Relaxed structures from a DFT study of Na on Nb's site in LiNbO3 (R3c)

They can include metastable forms and reference structures, such as a clean host or a free molecule. Learned potentials proposed many of the starting structures, and made any amorphous part.

A periodic cell (Li16NaNb15O48, charge -2), relaxed in HSE06:
80
Lattice="-5.1376 -8.8986 0 -10.2753 0 0 -5.1376 -2.9662 -9.2559" pbc="T T T"
Li -17.949 -7.424 -9.254
Li -20.484 -11.844 -9.215
Li -12.829 -7.45 -9.241
Nb -17.99 -10.334 -8.62
Nb -15.369 -5.938 -8.561
Nb -10.26 -5.914 -8.554
Nb -12.847 -10.403 -8.503
O -9.333 -10.49 -7.882
O -14.53 -4.552 -7.84
O -17.334 -8.828 -7.694
O -14.386 -7.31 -7.667
O -9.265 -7.25 -7.679
O -6.89 -2.854 -7.709
O -11.844 -2.778 -7.732
O -14.547 -10.547 -7.643
O -12.172 -8.876 -7.606
O -11.88 -6.174 -7.635
O -6.74 -6.137 -7.62
O -9.682 -4.416 -7.614
Li -10.213 -8.905 -7.137
Li -12.759 -4.471 -7.085
Li -15.442 -8.874 -6.971
Li -7.667 -4.442 -6.898
Na -5.153 -3.168 -6.51
Nb -7.709 -7.385 -6.259
Nb -10.336 -2.882 -6.277
Nb -12.866 -7.418 -6.229
O -16.072 -10.275 -5.352
O -8.705 -8.734 -5.373
O -8.506 -5.979 -5.355
O -13.498 -5.868 -5.38
O -11.541 -4.108 -5.411
O -13.854 -8.732 -5.327
O -11.234 -7.744 -5.33
O -16.373 -7.618 -5.319
O -6.372 -4.541 -5.286
O -8.777 -3.197 -5.321
O -3.726 -2.656 -4.961
O -5.006 -1.979 -4.792
Li -5.148 -5.905 -4.67
Li -7.609 -10.21 -4.579
Li -10.331 -5.937 -4.58
Li -7.931 -1.56 -4.496
Nb -7.639 -4.533 -4
Nb -15.408 -8.858 -3.893
Nb -10.178 -8.934 -3.928
Nb -12.881 -4.381 -3.89
O -11.867 -9.28 -3.174
O -11.932 -5.727 -3.085
O -9.469 -4.758 -3.098
O -4.291 -4.638 -3.09
O -7.139 -2.965 -3.07
O -9.29 -1.318 -3.051
O -6.735 -9.098 -2.991
O -14.758 -7.354 -3.034
O -9.623 -7.41 -3.029
Li -5.146 -2.843 -3.033
O -6.766 -5.822 -2.929
O -12.189 -2.942 -2.922
O -4.03 -1.152 -2.772
Li -10.242 -3.018 -2.371
Li -12.81 -7.41 -2.324
Li -7.726 -7.434 -2.246
Nb -10.224 -5.869 -1.641
Nb -5.176 -5.899 -1.595
Nb -7.685 -1.543 -1.627
Nb -2.55 -1.477 -1.505
O -11.299 -7.238 -0.854
O -13.439 -8.874 -0.825
O -13.761 -6.085 -0.799
O -8.671 -2.887 -0.799
O -8.335 -8.813 -0.679
O -6.128 -7.224 -0.68
O -8.648 -6.119 -0.71
O -10.928 -4.401 -0.735
O -5.783 -4.421 -0.666
O -11.14 -1.66 -0.672
O -6.073 -1.698 -0.695
O -3.496 -2.787 -0.597
Li -10.32 -8.833 -0.1

A periodic cell (Li16NaNb15O48, charge -4), relaxed in HSE06:
80
Lattice="-5.1376 -8.8986 0 -10.2753 0 0 -5.1376 -2.9662 -9.2559" pbc="T T T"
Li -5.141 -2.967 -9.028
Nb -17.968 -10.359 -8.562
Nb -12.871 -10.377 -8.562
Nb -15.399 -5.956 -8.561
Nb -10.274 -5.929 -8.516
O -9.303 -10.464 -7.8
O -14.687 -4.51 -7.8
O -6.837 -2.822 -7.803
O -14.519 -10.574 -7.674
O -17.307 -8.836 -7.673
O -12.218 -8.837 -7.668
O -14.416 -7.291 -7.67
O -9.305 -7.265 -7.651
O -6.79 -6.167 -7.673
O -11.917 -6.113 -7.655
O -9.606 -4.424 -7.652
O -11.819 -2.795 -7.667
Li -15.413 -8.903 -6.979
Li -10.327 -9.056 -6.907
Li -7.54 -4.423 -6.915
Li -12.949 -4.331 -6.908
Na -5.137 -2.966 -6.262
Nb -12.832 -7.393 -6.223
Nb -7.732 -7.412 -6.223
Nb -10.27 -2.988 -6.224
O -16.044 -10.346 -5.337
O -11.017 -10.065 -5.274
O -8.671 -8.756 -5.345
O -13.847 -8.723 -5.337
O -16.355 -7.628 -5.329
O -11.23 -7.516 -5.334
O -8.43 -5.963 -5.345
O -13.525 -5.912 -5.346
O -6.328 -4.506 -5.277
O -11.171 -4.321 -5.342
O -13.483 -3.223 -5.274
O -8.638 -3.128 -5.337
Li -12.819 -10.371 -4.67
Li -5.158 -5.909 -4.665
Li -12.851 -1.507 -4.668
Li -10.272 -5.934 -4.548
Nb -10.335 -9.004 -3.962
Nb -7.584 -4.444 -3.967
Nb -12.904 -4.34 -3.966
Nb -15.413 -8.895 -3.918
O -9.645 -7.361 -3.073
O -11.827 -5.76 -3.07
O -9.349 -4.681 -3.075
O -6.771 -9.104 -3.033
O -14.768 -7.385 -3.031
O -4.246 -4.646 -3.028
O -7.033 -2.9 -3.021
O -4.135 -1.361 -3.025
O -9.288 -1.313 -3.028
O -11.937 -9.081 -2.944
O -6.719 -5.792 -2.943
O -12.17 -2.924 -2.942
Li -7.795 -7.396 -2.322
Li -12.786 -7.347 -2.321
Li -10.242 -3.056 -2.322
Li -5.135 -2.97 -2.316
Nb -10.278 -5.936 -1.753
Nb -5.148 -5.933 -1.599
Nb -7.705 -1.473 -1.597
Nb -2.567 -1.484 -1.597
O -8.392 -8.856 -0.772
O -11.294 -7.231 -0.775
O -8.644 -6.167 -0.772
O -13.751 -6.107 -0.769
O -10.886 -4.403 -0.776
O -8.692 -2.838 -0.773
O -13.493 -8.884 -0.702
O -6.112 -7.243 -0.709
O -5.773 -4.406 -0.699
O -3.576 -2.797 -0.7
O -11.23 -1.672 -0.699
O -6.073 -1.696 -0.691
Li -10.307 -8.835 -0.036
Li -12.773 -4.453 -0.039
Li -7.743 -4.505 -0.041

A periodic cell (Li16NaNb15O48, charge -3, net moment 1 μB), relaxed in HSE06:
80
Lattice="-5.1376 -8.8986 0 -10.2753 0 0 -5.1376 -2.9662 -9.2559" pbc="T T T"
Li -5.13 -2.945 -9.042
Nb -17.954 -10.357 -8.574
Nb -12.877 -10.393 -8.57
Nb -15.398 -5.94 -8.533
Nb -10.274 -5.926 -8.52
O -9.293 -10.471 -7.819
O -14.666 -4.503 -7.788
O -6.835 -2.833 -7.815
O -14.518 -10.584 -7.676
O -12.214 -8.85 -7.683
O -17.309 -8.836 -7.668
O -14.414 -7.293 -7.656
O -9.287 -7.264 -7.66
O -9.605 -4.428 -7.654
O -11.815 -2.799 -7.671
O -6.782 -6.154 -7.644
O -11.903 -6.139 -7.639
Li -10.272 -9.012 -6.998
Li -15.425 -8.921 -6.976
Li -7.556 -4.414 -6.91
Li -12.924 -4.334 -6.906
Na -5.128 -2.967 -6.303
Nb -12.859 -7.438 -6.247
Nb -7.737 -7.421 -6.222
Nb -10.274 -2.988 -6.228
O -11.137 -10.037 -5.36
O -8.699 -8.773 -5.353
O -11.182 -4.333 -5.352
O -16.05 -10.353 -5.336
O -13.866 -8.74 -5.346
O -11.22 -7.669 -5.335
O -16.363 -7.634 -5.322
O -13.484 -5.95 -5.339
O -8.43 -5.975 -5.325
O -6.318 -4.49 -5.274
O -13.499 -3.238 -5.268
O -8.648 -3.147 -5.335
Li -5.147 -5.91 -4.664
Li -12.854 -1.512 -4.695
Li -10.284 -5.921 -4.559
Li -7.786 -1.494 -4.628
Nb -12.891 -4.35 -3.964
Nb -7.581 -4.443 -3.969
Nb -15.429 -8.89 -3.916
Nb -10.271 -8.888 -3.864
O -9.583 -7.378 -3.058
O -11.787 -5.782 -3.079
O -4.176 -1.375 -3.073
O -6.784 -9.113 -3.035
O -14.772 -7.39 -3.034
O -9.356 -4.687 -3.049
O -4.231 -4.663 -3.035
O -7.034 -2.88 -3.041
O -9.272 -1.304 -3.035
O -11.889 -9.06 -2.945
O -6.715 -5.783 -2.944
O -12.169 -2.922 -2.941
Li -7.735 -7.376 -2.273
Li -12.785 -7.34 -2.32
Li -10.23 -3.02 -2.346
Li -5.141 -2.987 -2.306
Nb -10.296 -5.85 -1.699
Nb -5.139 -5.93 -1.6
Nb -7.709 -1.49 -1.595
Nb -2.543 -1.498 -1.594
O -8.396 -8.856 -0.798
O -11.276 -7.222 -0.785
O -8.658 -6.15 -0.765
O -13.744 -6.106 -0.772
O -8.7 -2.838 -0.766
O -13.476 -8.884 -0.719
O -6.119 -7.242 -0.722
O -10.927 -4.375 -0.746
O -5.763 -4.403 -0.706
O -3.574 -2.792 -0.709
O -11.225 -1.664 -0.685
O -6.075 -1.704 -0.689
Li -10.306 -8.838 -0.036
Li -7.72 -4.508 -0.046
Li -12.812 -4.445 -0.007

A periodic cell (Li16NaNb15O48, charge +2, net moment 2 μB), relaxed in HSE06:
80
Lattice="-5.1376 -8.8986 0 -10.2753 0 0 -5.1376 -2.9662 -9.2559" pbc="T T T"
Li -15.435 -11.833 -9.235
Li -5.227 -2.984 -9.232
Nb -18.094 -10.492 -8.581
Nb -15.343 -5.963 -8.607
Nb -12.896 -10.381 -8.522
Nb -10.265 -5.905 -8.536
O -14.59 -4.529 -7.872
O -6.964 -2.942 -7.904
O -9.382 -10.491 -7.732
O -17.282 -8.905 -7.654
O -14.366 -7.302 -7.669
O -11.896 -6.208 -7.67
O -6.734 -6.218 -7.726
O -14.559 -10.59 -7.63
O -9.231 -7.185 -7.619
O -9.708 -4.391 -7.619
O -11.921 -2.801 -7.613
O -12.179 -8.934 -7.528
Li -10.248 -8.815 -7.15
Li -7.795 -4.544 -7.205
Li -12.782 -4.543 -7.096
Li -15.341 -8.935 -6.952
Na -5.484 -3.36 -6.578
Nb -7.566 -7.598 -6.438
Nb -12.873 -7.419 -6.251
Nb -10.303 -2.905 -6.203
O -7.956 -5.696 -5.463
O -8.752 -8.66 -5.365
O -13.477 -5.834 -5.384
O -6.737 -4.904 -5.439
O -3.609 -2.785 -5.354
O -16.081 -10.305 -5.304
O -13.85 -8.704 -5.313
O -16.336 -7.656 -5.344
O -11.2 -7.658 -5.321
O -11.415 -4.219 -5.325
O -8.728 -3.137 -5.258
O -4.65 -2.46 -4.824
Li -15.438 -6.004 -4.593
Li -10.396 -5.794 -4.593
Li -7.559 -10.116 -4.456
Li -7.944 -1.447 -4.499
Nb -15.398 -8.845 -3.887
Nb -10.194 -8.642 -3.86
Nb -12.789 -4.565 -3.844
Nb -7.772 -4.393 -3.757
O -11.845 -9.114 -3.112
O -9.467 -4.648 -3.07
O -4.263 -4.64 -3.146
O -12.319 -2.929 -3.068
O -6.986 -2.833 -3.109
O -6.755 -9.076 -3.011
O -14.793 -7.314 -3.027
O -9.528 -7.213 -3.015
O -11.851 -5.857 -3.008
O -9.25 -1.278 -3.042
O -4.122 -1.173 -3.037
O -6.791 -5.693 -2.897
Li -10.343 -2.921 -2.357
Li -12.852 -7.447 -2.29
Li -5.09 -2.937 -2.281
Li -7.628 -7.384 -2.224
Nb -5.128 -5.906 -1.569
Nb -7.674 -1.487 -1.626
Nb -2.585 -1.423 -1.582
Nb -10.266 -5.921 -1.5
O -13.475 -8.827 -0.781
O -8.413 -8.784 -0.812
O -10.96 -4.378 -0.781
O -8.654 -2.858 -0.843
O -11.215 -1.707 -0.767
O -11.251 -7.258 -0.724
O -6.147 -7.184 -0.7
O -13.747 -6.092 -0.737
O -8.632 -6.068 -0.66
O -5.737 -4.363 -0.708
O -3.594 -2.744 -0.709
O -6.084 -1.667 -0.696
Li -12.83 -4.379 -0.123
Li -7.638 -4.439 -0.004

A periodic cell (Li16NaNb15O48, charge +4), relaxed in DD-RSH-CAM:
80
Lattice="-5.1376 -8.8986 0 -10.2753 0 0 -5.1376 -2.9662 -9.2559" pbc="T T T"
Li -5.234 -3.136 -9.243
Li -10.055 -3.033 -9.196
Li -12.734 -7.453 -9.131
Nb -17.674 -10.416 -8.864
Nb -15.351 -5.952 -8.607
Nb -10.258 -5.884 -8.534
Nb -12.793 -10.418 -8.396
O -14.637 -4.459 -7.939
O -17.299 -8.897 -7.677
O -6.69 -6.184 -7.654
O -14.487 -10.645 -7.577
O -9.403 -10.204 -7.561
O -14.351 -7.232 -7.645
O -9.181 -7.126 -7.639
O -11.855 -6.211 -7.637
O -9.724 -4.365 -7.606
O -6.731 -2.813 -7.616
O -11.996 -2.727 -7.612
O -12.228 -8.861 -7.516
Li -12.757 -4.509 -7.288
Li -7.745 -4.426 -7.123
Li -15.281 -8.946 -6.931
Li -10.402 -8.406 -6.916
O -9.464 -10.967 -6.601
Nb -7.553 -7.582 -6.428
Nb -12.918 -7.371 -6.207
Nb -10.314 -2.928 -6.159
Na -5.089 -4.23 -5.971
O -5.229 -1.889 -5.818
O -8.786 -8.624 -5.403
O -13.55 -5.787 -5.361
O -8.096 -5.823 -5.354
O -6.944 -4.984 -5.377
O -16.077 -10.309 -5.294
O -13.871 -8.658 -5.286
O -16.354 -7.67 -5.323
O -11.239 -7.622 -5.292
O -11.463 -4.217 -5.319
O -8.807 -3.191 -5.17
Li -10.364 -5.821 -4.745
Li -7.962 -1.468 -4.519
Li -7.619 -10.157 -4.42
Li -5.18 -6.158 -4.354
Nb -15.436 -8.889 -3.88
Nb -10.187 -8.688 -3.843
Nb -12.768 -4.601 -3.798
Nb -7.763 -4.409 -3.689
O -4.261 -4.666 -3.151
O -4.108 -1.246 -3.151
O -11.835 -9.135 -3.094
O -12.323 -2.956 -3.074
O -6.998 -2.862 -3.082
O -6.778 -9.124 -3.005
O -14.856 -7.35 -2.989
O -9.525 -7.294 -2.95
O -9.482 -4.663 -3.003
O -9.234 -1.252 -3.029
O -11.863 -5.884 -2.931
O -6.777 -5.691 -2.824
Li -12.925 -7.535 -2.576
Li -5.03 -2.96 -2.372
Li -10.341 -2.849 -2.361
Li -7.618 -7.436 -2.157
Nb -7.66 -1.49 -1.612
Nb -2.586 -1.46 -1.6
Nb -5.133 -5.939 -1.495
Nb -10.122 -5.835 -1.549
O -8.671 -2.825 -0.852
O -11.239 -1.788 -0.785
O -13.425 -8.803 -0.742
O -8.268 -8.839 -0.692
O -11.077 -7.35 -0.685
O -13.737 -6.15 -0.653
O -10.938 -4.458 -0.693
O -5.706 -4.41 -0.654
O -3.632 -2.733 -0.74
O -6.095 -1.677 -0.665
O -6.096 -7.213 -0.591
O -8.603 -6.085 -0.627
Li -2.605 -4.359 -0.091

A periodic cell (Li16NaNb15O48, charge +3, net moment 1 μB), relaxed in DD-RSH-CAM:
80
Lattice="-5.1376 -8.8986 0 -10.2753 0 0 -5.1376 -2.9662 -9.2559" pbc="T T T"
Li -12.761 -7.456 -9.171
Li -10.108 -3.06 -9.234
Li -5.227 -3.092 -9.152
Nb -17.739 -10.436 -8.762
Nb -15.334 -5.948 -8.586
Nb -10.258 -5.922 -8.532
Nb -12.831 -10.444 -8.448
O -14.635 -4.485 -7.868
O -17.263 -8.896 -7.665
O -11.868 -6.221 -7.655
O -6.71 -6.162 -7.692
O -6.807 -2.88 -7.716
O -14.511 -10.662 -7.597
O -12.258 -8.88 -7.566
O -14.367 -7.259 -7.646
O -9.192 -7.15 -7.625
O -9.726 -4.389 -7.613
O -11.99 -2.764 -7.584
O -9.37 -10.256 -7.548
Li -7.775 -4.503 -7.189
Li -12.786 -4.559 -7.133
Li -10.413 -8.556 -7.002
Li -15.278 -8.959 -6.932
Nb -7.507 -7.563 -6.411
O -9.364 -10.695 -6.323
Nb -12.888 -7.414 -6.225
Na -5.414 -3.688 -6.192
Nb -10.289 -2.948 -6.157
O -10.428 -10.318 -5.692
O -13.485 -5.817 -5.374
O -8.013 -5.771 -5.384
O -6.834 -4.973 -5.357
O -16.049 -10.321 -5.299
O -13.838 -8.695 -5.29
O -8.644 -8.486 -5.298
O -16.276 -7.664 -5.349
O -11.228 -7.65 -5.319
O -11.438 -4.221 -5.313
O -8.771 -3.198 -5.184
Li -10.388 -5.897 -4.654
Li -15.39 -6.089 -4.495
Li -7.921 -1.471 -4.496
Li -7.575 -10.166 -4.441
Nb -15.406 -8.882 -3.888
Nb -10.196 -8.777 -3.885
Nb -12.786 -4.61 -3.819
Nb -7.758 -4.434 -3.692
O -4.261 -4.666 -3.159
O -11.838 -9.172 -3.095
O -12.309 -2.972 -3.08
O -7.006 -2.889 -3.061
O -4.077 -1.265 -3.126
O -6.747 -9.129 -3.018
O -14.828 -7.34 -3.008
O -9.604 -7.338 -2.98
O -9.481 -4.706 -3.02
O -9.227 -1.264 -3.024
O -11.887 -5.889 -2.941
O -6.802 -5.722 -2.818
Li -12.904 -7.532 -2.49
Li -10.342 -2.888 -2.356
Li -5.048 -2.97 -2.345
Li -7.657 -7.463 -2.221
Nb -10.171 -5.883 -1.551
Nb -7.667 -1.497 -1.594
Nb -2.572 -1.478 -1.606
Nb -5.139 -5.963 -1.514
O -8.664 -2.845 -0.827
O -11.223 -1.776 -0.783
O -13.433 -8.833 -0.713
O -8.305 -8.848 -0.741
O -11.159 -7.338 -0.659
O -8.637 -6.124 -0.653
O -10.93 -4.461 -0.719
O -5.7 -4.415 -0.675
O -3.606 -2.746 -0.723
O -6.084 -1.692 -0.684
O -6.117 -7.222 -0.622
O -13.764 -6.176 -0.647
Li -2.574 -4.367 -0.082

A periodic cell (Li16NaNb15O48, charge +2), relaxed in DD-RSH-CAM:
80
Lattice="-5.1376 -8.8986 0 -10.2753 0 0 -5.1376 -2.9662 -9.2559" pbc="T T T"
Li -5.209 -2.933 -9.089
Nb -18.047 -10.481 -8.616
Nb -15.337 -5.915 -8.574
Nb -12.862 -10.396 -8.525
Nb -10.27 -5.901 -8.547
O -9.334 -10.472 -7.797
O -14.631 -4.523 -7.771
O -6.865 -2.864 -7.806
O -14.536 -10.634 -7.663
O -17.285 -8.892 -7.667
O -14.375 -7.297 -7.661
O -9.229 -7.179 -7.662
O -11.889 -6.2 -7.681
O -6.731 -6.219 -7.735
O -11.895 -2.797 -7.662
O -12.207 -8.923 -7.571
O -9.698 -4.415 -7.618
Li -10.248 -8.824 -7.333
Li -7.714 -4.47 -7.161
Li -12.786 -4.495 -7.05
Li -15.352 -8.989 -6.989
Nb -7.565 -7.57 -6.477
Na -5.228 -3.08 -6.387
Nb -12.962 -7.383 -6.288
Nb -10.298 -2.922 -6.24
O -7.917 -5.694 -5.483
O -16.027 -10.292 -5.37
O -8.769 -8.62 -5.413
O -16.372 -7.684 -5.359
O -13.488 -5.863 -5.386
O -6.715 -4.897 -5.438
O -13.85 -8.684 -5.311
O -11.221 -7.587 -5.342
O -11.471 -4.159 -5.342
O -8.765 -3.175 -5.264
O -3.567 -2.79 -4.928
Li -17.854 -10.146 -4.732
Li -15.449 -6.019 -4.597
Li -10.523 -5.691 -4.567
Li -7.988 -1.481 -4.508
O -4.621 -2.278 -4.197
Nb -10.283 -8.561 -4.037
Nb -15.432 -8.88 -3.912
Nb -12.849 -4.439 -3.843
Nb -7.772 -4.435 -3.778
O -4.134 -1.333 -3.272
O -11.804 -9.174 -3.172
O -6.797 -9.185 -3.072
O -11.862 -5.782 -3.054
O -9.46 -4.7 -3.089
O -4.259 -4.707 -3.087
O -7.078 -2.883 -3.069
O -9.257 -1.265 -3.051
O -14.866 -7.356 -3.038
O -9.585 -7.295 -3.028
O -6.804 -5.71 -2.899
O -12.211 -3.007 -2.863
Li -12.866 -7.381 -2.33
Li -5.175 -3.076 -2.254
Li -10.274 -2.979 -2.342
Li -7.659 -7.429 -2.224
Nb -5.134 -5.939 -1.578
Nb -7.682 -1.488 -1.634
Nb -2.48 -1.484 -1.559
Nb -10.291 -5.902 -1.537
O -8.374 -8.851 -0.848
O -13.438 -8.836 -0.793
O -11.279 -7.241 -0.767
O -13.764 -6.114 -0.765
O -10.914 -4.382 -0.751
O -8.687 -2.808 -0.81
O -6.166 -7.202 -0.699
O -8.674 -6.118 -0.695
O -5.725 -4.395 -0.712
O -3.596 -2.726 -0.733
O -11.189 -1.661 -0.664
O -6.087 -1.701 -0.73
Li -12.831 -4.381 -0.177
Li -10.272 -8.861 -0.044
Li -7.642 -4.471 -0.046

A periodic cell (Li16NaNb15O48, charge +1, net moment 1 μB), relaxed in DD-RSH-CAM:
80
Lattice="-5.1376 -8.8986 0 -10.2753 0 0 -5.1376 -2.9662 -9.2559" pbc="T T T"
Nb -18.002 -10.36 -8.561
Nb -12.88 -10.447 -8.552
Nb -15.356 -5.974 -8.557
Nb -10.278 -5.967 -8.585
O -9.356 -10.38 -7.902
O -14.523 -4.609 -7.826
O -6.975 -2.949 -7.82
O -14.554 -10.627 -7.664
O -17.339 -8.824 -7.665
O -14.374 -7.339 -7.674
O -9.211 -7.183 -7.676
O -11.872 -6.274 -7.686
O -9.757 -4.425 -7.682
O -12.195 -8.967 -7.618
O -6.697 -6.105 -7.602
O -11.918 -2.782 -7.608
Li -7.884 -4.519 -7.155
Li -10.224 -8.834 -7.096
Li -12.743 -4.585 -7.118
Li -15.413 -8.926 -7.021
Na -5.156 -3.028 -6.861
Nb -12.873 -7.51 -6.275
Nb -7.625 -7.417 -6.27
Nb -10.323 -2.938 -6.283
O -11.21 -7.782 -5.365
O -13.413 -5.958 -5.373
O -8.206 -5.814 -5.376
O -11.41 -4.237 -5.375
O -8.697 -3.263 -5.366
O -16.055 -10.358 -5.344
O -13.845 -8.78 -5.343
O -8.703 -8.622 -5.342
O -16.32 -7.658 -5.34
O -3.754 -2.924 -5.094
O -5.582 -1.743 -5.125
Li -10.332 -5.985 -4.871
O -4.96 -2.809 -4.658
Li -7.663 -10.188 -4.541
Li -15.227 -6.178 -4.484
Li -7.789 -1.578 -4.54
Nb -15.397 -8.95 -3.935
Nb -10.233 -8.779 -3.861
Nb -12.759 -4.568 -3.873
Nb -7.924 -4.497 -3.857
O -14.81 -7.418 -3.058
O -6.714 -5.692 -3.11
O -4.199 -4.768 -3.134
O -7.141 -2.959 -3.137
O -9.253 -1.331 -3.056
O -11.852 -9.153 -3.047
O -6.733 -9.178 -3.046
O -9.602 -7.304 -3.021
O -11.83 -5.854 -3.02
O -9.471 -4.651 -2.988
O -12.257 -3.008 -3.019
O -4.068 -1.205 -3.032
Li -12.874 -7.502 -2.294
Li -7.65 -7.434 -2.292
Li -5.164 -3.014 -2.31
Li -10.331 -2.934 -2.255
Nb -5.127 -5.951 -1.637
Nb -7.712 -1.533 -1.626
Nb -2.579 -1.483 -1.596
Nb -10.298 -5.968 -1.517
O -13.439 -8.898 -0.775
O -8.374 -8.852 -0.801
O -6.179 -7.226 -0.793
O -13.753 -6.145 -0.833
O -5.733 -4.429 -0.759
O -8.705 -2.874 -0.828
O -6.089 -1.772 -0.755
O -11.214 -1.742 -0.753
O -11.273 -7.298 -0.721
O -8.66 -6.134 -0.715
O -10.949 -4.455 -0.71
O -3.588 -2.785 -0.734
Li -15.392 -8.894 -0.259
Li -12.856 -4.446 -0.051
Li -7.679 -4.488 -0.036
Li -5.165 -0.057 -0.043

A periodic cell (Li16NaNb15O48), relaxed in DD-RSH-CAM:
80
Lattice="-5.1376 -8.8986 0 -10.2753 0 0 -5.1376 -2.9662 -9.2559" pbc="T T T"
Nb -18.012 -10.368 -8.569
Nb -12.872 -10.441 -8.568
Nb -15.358 -5.976 -8.571
Nb -10.286 -5.973 -8.586
O -9.361 -10.408 -7.9
O -14.558 -4.588 -7.84
O -6.927 -2.927 -7.83
O -14.544 -10.625 -7.674
O -17.342 -8.83 -7.675
O -14.376 -7.337 -7.678
O -9.227 -7.189 -7.669
O -11.881 -6.253 -7.68
O -9.741 -4.422 -7.693
O -12.207 -8.949 -7.641
O -6.705 -6.118 -7.628
O -11.899 -2.778 -7.617
Li -7.859 -4.514 -7.168
Li -12.8 -4.539 -7.052
Li -15.413 -8.926 -7.023
Li -10.241 -8.887 -7.036
Na -5.139 -3.036 -6.728
Nb -12.876 -7.502 -6.273
Nb -7.63 -7.423 -6.272
Nb -10.312 -2.943 -6.292
O -11.218 -7.81 -5.374
O -13.419 -5.959 -5.377
O -8.179 -5.803 -5.393
O -11.396 -4.227 -5.38
O -8.663 -3.256 -5.39
O -16.045 -10.367 -5.348
O -13.845 -8.778 -5.344
O -8.688 -8.616 -5.336
O -16.315 -7.661 -5.349
O -3.664 -3.001 -5.081
O -5.539 -1.661 -5.085
Li -10.373 -6.018 -4.738
Li -7.744 -10.299 -4.587
O -5 -2.87 -4.623
Li -7.673 -1.571 -4.615
Li -15.232 -6.167 -4.49
Nb -15.409 -8.961 -3.927
Nb -10.256 -8.846 -3.873
Nb -12.797 -4.479 -3.896
Nb -7.907 -4.479 -3.881
O -14.812 -7.42 -3.059
O -9.619 -7.302 -3.06
O -11.835 -5.807 -3.051
O -6.696 -5.678 -3.124
O -4.189 -4.77 -3.106
O -7.152 -2.941 -3.132
O -6.746 -9.173 -3.047
O -11.876 -9.135 -3.022
O -9.452 -4.642 -3.015
O -12.224 -2.996 -2.962
O -9.274 -1.33 -3.033
O -4.073 -1.199 -2.981
Li -5.144 -2.975 -2.553
Li -12.876 -7.462 -2.328
Li -7.691 -7.427 -2.326
Li -10.326 -2.952 -2.245
Nb -10.311 -5.983 -1.565
Nb -5.131 -5.941 -1.632
Nb -7.714 -1.528 -1.622
Nb -2.574 -1.489 -1.581
O -13.448 -8.9 -0.758
O -8.378 -8.852 -0.785
O -6.183 -7.226 -0.798
O -13.756 -6.143 -0.824
O -8.702 -2.878 -0.821
O -11.287 -7.297 -0.741
O -8.671 -6.149 -0.745
O -10.934 -4.459 -0.733
O -5.747 -4.439 -0.741
O -3.57 -2.789 -0.712
O -6.094 -1.761 -0.747
O -11.203 -1.733 -0.738
Li -15.399 -8.906 -0.118
Li -12.835 -4.449 -0.05
Li -7.7 -4.509 -0.034
Li -5.164 -0.05 -0.046

A periodic cell (Li16NaNb15O48, charge -1, net moment 1 μB), relaxed in DD-RSH-CAM:
80
Lattice="-5.1376 -8.8986 0 -10.2753 0 0 -5.1376 -2.9662 -9.2559" pbc="T T T"
Li -20.498 -11.83 -9.247
Nb -17.986 -10.34 -8.606
Nb -10.272 -5.896 -8.568
Nb -12.887 -10.393 -8.521
Nb -15.391 -5.933 -8.538
O -9.336 -10.48 -7.895
O -14.587 -4.53 -7.84
O -6.931 -2.856 -7.773
O -17.368 -8.839 -7.668
O -14.398 -7.273 -7.658
O -9.257 -7.219 -7.707
O -11.887 -6.202 -7.671
O -11.87 -2.777 -7.699
O -14.558 -10.569 -7.65
O -12.195 -8.9 -7.592
O -6.758 -6.156 -7.591
O -9.713 -4.415 -7.631
Li -10.214 -8.857 -7.248
Li -12.786 -4.496 -7.1
Li -15.453 -8.881 -6.987
Li -7.669 -4.426 -6.905
Na -5.217 -3.076 -6.591
Nb -7.736 -7.389 -6.265
Nb -10.345 -2.901 -6.268
Nb -12.856 -7.427 -6.237
O -8.806 -8.774 -5.39
O -13.451 -5.889 -5.37
O -11.466 -4.165 -5.373
O -16.079 -10.304 -5.349
O -13.885 -8.704 -5.34
O -11.246 -7.72 -5.322
O -16.43 -7.643 -5.316
O -8.488 -6.001 -5.33
O -6.396 -4.484 -5.296
O -8.789 -3.199 -5.324
O -3.592 -2.939 -5.072
Li -5.158 -5.861 -4.682
Li -7.621 -10.216 -4.615
Li -10.281 -5.793 -4.594
O -4.743 -2.545 -4.59
Li -7.978 -1.522 -4.476
Nb -7.63 -4.494 -3.996
Nb -15.421 -8.848 -3.916
Nb -10.158 -8.753 -3.879
Nb -12.802 -4.485 -3.856
O -11.823 -9.247 -3.183
O -9.442 -4.724 -3.055
O -4.211 -4.701 -3.082
O -7.129 -2.928 -3.079
O -9.272 -1.279 -3.068
O -6.743 -9.132 -3.016
O -14.804 -7.369 -3.032
O -9.588 -7.332 -2.986
O -11.847 -5.804 -3.045
O -6.747 -5.769 -2.945
O -12.24 -2.968 -2.945
O -4.063 -1.145 -2.929
Li -5.138 -2.954 -2.598
Li -10.238 -2.978 -2.373
Li -12.803 -7.413 -2.266
Li -7.658 -7.388 -2.219
Nb -5.159 -5.912 -1.606
Nb -10.225 -5.816 -1.595
Nb -7.693 -1.522 -1.643
Nb -2.556 -1.448 -1.55
O -13.403 -8.856 -0.838
O -8.351 -8.797 -0.756
O -11.271 -7.19 -0.798
O -13.765 -6.106 -0.798
O -8.696 -2.823 -0.8
O -6.151 -7.197 -0.703
O -8.651 -6.085 -0.689
O -10.942 -4.367 -0.714
O -5.747 -4.403 -0.713
O -3.559 -2.741 -0.673
O -11.208 -1.672 -0.687
O -6.085 -1.713 -0.721
Li -10.334 -8.819 -0.083
Li -7.679 -4.437 -0.019
Li -2.58 -4.433 -0.01
